Y4In5Se3 (C2/m)

Y4In5Se3 was modelled from In3Se (R-3m) by replacing 44.4% of the In by Y in an ordered pattern.

How was it computed?
r2SCAN: meta-GGA DFT (VASP), gave the structure
PBEsol: plane-wave DFT (VASP), relaxed for itself
SevenNet-l3i5: machine-learned potential, relaxed for itself

Computing times, on virtual CPUs of a shared Intel Xeon server
Method | k-points | One run
r2SCAN (VASP) | 6×6×4 | not given
r2SCAN (GPAW) | 6×6×4 | 32 min on 8 CPUs
PBEsol (VASP) | 6×6×4 | not given
mBEEF (VASP) | 6×6×4 | not given
SevenNet-l3i5 | n/a | under 1 s on 1 CPU
One run is the wall time to compute the 12-atom cell from scratch, at fixed geometry with those k-points, plus any analysis of its bands, orbitals and charges, which differs between methods.

The cell's proportions changed by 89% as it relaxed. The density of states is a broadened average over interpolated bands, and can be 20% or more from the value at the Fermi level itself.

What does the calculation predict?
Method | Formation energy (eV/atom) | Volume per atom (Å³) | Bulk modulus (GPa) | Density of states within 0.4 eV of E_F (states/eV per atom)
r2SCAN | −1.043 | 25.24 | n/a | 0.38
PBEsol | −0.935 | 24.07 | n/a | 0.44
SevenNet-l3i5 | −0.936 | 25.00 | 58 | n/a

It has no band gap in r2SCAN, and the states at the Fermi level are mainly Y d and In p.

What is known of its stability?
At 0 K, SevenNet-l3i5 finds it unstable, with imaginary vibration at the zone centre (down to 41i cm⁻¹).

Where are the atoms?
Monoclinic, C2/m (No. 12), with a = 14.310 Å, b = 4.892 Å, c = 9.712 Å, β = 117.0°
Se 4i (0.1717, 0, 0.541), 2d (0, 1/2, 1/2)
In 2a (0, 0, 0), 4i (0.3166, 0, 0.014), 4i (0.5672, 0, 0.200)
Y 4i (0.2427, 0, 0.306), 4i (0.0469, 0, 0.703)